Relaxed structures: Mn5FeGe2

In Mn5FeGe2, every Ge atom was replaced by Si or Sn. Each began in the structure of Mn5FeGe2, and the atoms and the lattice relaxed within its symmetry.

Mn5FeGe2 (Amm2), spin-polarized, relaxed in r2SCAN (VASP):
{"group": "Amm2", "cell": {"a": 4.368, "b": 5.523, "c": 9.259}, "sites": [["Fe", "2b", 0.5, 0, 0.8422], ["Ge", "2a", 0, 0, 0.6655], ["Ge", "2b", 0.5, 0, 0.3336], ["Mn", "2a", 0, 0, 0.1616], ["Mn", "4d", 0, 0.2477, 0.4099], ["Mn", "4e", 0.5, 0.2445, 0.5887]]}

Mn5FeSi2 (Amm2), spin-polarized, relaxed in PBEsol (VASP) (doubtful: it relaxed to a cell whose proportions differ from the given one's by over 8%):
{"group": "Amm2", "cell": {"a": 4.045, "b": 4.999, "c": 8.636}, "sites": [["Fe", "2b", 0.5, 0, 0.8352], ["Mn", "2a", 0, 0, 0.1649], ["Mn", "4d", 0, 0.245, 0.9181], ["Mn", "4e", 0.5, 0.2455, 0.0817], ["Si", "2a", 0, 0, 0.6672], ["Si", "2b", 0.5, 0, 0.3332]]}

Mn5FeSn2 (Amm2), spin-polarized, relaxed in r2SCAN (VASP):
{"group": "Amm2", "cell": {"a": 4.55, "b": 5.745, "c": 9.809}, "sites": [["Fe", "2b", 0.5, 0, 0.8458], ["Mn", "2a", 0, 0, 0.1615], ["Mn", "4d", 0, 0.2423, 0.9144], ["Mn", "4e", 0.5, 0.2455, 0.0819], ["Sn", "2a", 0, 0, 0.6663], ["Sn", "2b", 0.5, 0, 0.3338]]}

Mn5FeSn2 (Amm2), held on the lattice of Mn5FeGe2, spin-polarized, relaxed in r2SCAN (VASP):
{"group": "Amm2", "cell": {"a": 4.368, "b": 5.523, "c": 9.252}, "sites": [["Fe", "2b", 0.5, 0, 0.852], ["Mn", "2a", 0, 0, 0.1544], ["Mn", "4d", 0, 0.2467, 0.9108], ["Mn", "4e", 0.5, 0.2464, 0.0863], ["Sn", "2a", 0, 0, 0.6652], ["Sn", "2b", 0.5, 0, 0.3343]]}

Mn5FeSn2 (Amm2), held on the lattice of Mn5FeGe2, spin-polarized, relaxed in PBEsol (VASP):
{"group": "Amm2", "cell": {"a": 4.101, "b": 5.095, "c": 8.779}, "sites": [["Fe", "2b", 0.5, 0, 0.8438], ["Mn", "2a", 0, 0, 0.1558], ["Mn", "4d", 0, 0.2314, 0.9228], ["Mn", "4e", 0.5, 0.2315, 0.0772], ["Sn", "2a", 0, 0, 0.6668], ["Sn", "2b", 0.5, 0, 0.3336]]}
